Relaxed structures: NbWMo2

In NbWMo2, every Nb atom was replaced by Ru or Ta. Each began in the structure of NbWMo2, and the atoms and the lattice relaxed within its symmetry.

NbWMo2 (Fm-3m), relaxed in rSCAN (GPAW):
{"group": "Fm-3m", "cell": {"a": 6.367}, "sites": [["Mo", "8c", 0.25, 0.25, 0.25], ["Nb", "4b", 0, 0, 0.5], ["W", "4a", 0, 0, 0]]}

RuWMo2 (Fm-3m), unstable to distortion according to a learned potential, relaxed in PBE (VASP):
{"group": "Fm-3m", "cell": {"a": 6.285}, "sites": [["Mo", "8c", 0.25, 0.25, 0.25], ["Ru", "4b", 0, 0, 0.5], ["W", "4a", 0, 0, 0]]}

RuWMo2 (Fm-3m), unstable to distortion according to a learned potential, relaxed in rSCAN (GPAW):
{"group": "Fm-3m", "cell": {"a": 6.252}, "sites": [["Mo", "8c", 0.25, 0.25, 0.25], ["Ru", "4b", 0, 0, 0.5], ["W", "4a", 0, 0, 0]]}

TaWMo2 (Fm-3m), relaxed in PBE (VASP):
{"group": "Fm-3m", "cell": {"a": 6.4}, "sites": [["Mo", "8c", 0.25, 0.25, 0.25], ["Ta", "4b", 0, 0, 0.5], ["W", "4a", 0, 0, 0]]}

TaWMo2 (Fm-3m), relaxed in rSCAN (GPAW):
{"group": "Fm-3m", "cell": {"a": 6.369}, "sites": [["Mo", "8c", 0.25, 0.25, 0.25], ["Ta", "4b", 0, 0, 0.5], ["W", "4a", 0, 0, 0]]}

RuWMo2 (Fm-3m), held on the lattice of NbWMo2, relaxed in PBE (VASP):
{"group": "Fm-3m", "cell": {"a": 6.396}, "sites": [["Mo", "8c", 0.25, 0.25, 0.25], ["Ru", "4b", 0, 0, 0.5], ["W", "4a", 0, 0, 0]]}

RuWMo2 (Fm-3m), held on the lattice of NbWMo2, relaxed in rSCAN (GPAW):
{"group": "Fm-3m", "cell": {"a": 6.367}, "sites": [["Mo", "8c", 0.25, 0.25, 0.25], ["Ru", "4b", 0, 0, 0.5], ["W", "4a", 0, 0, 0]]}
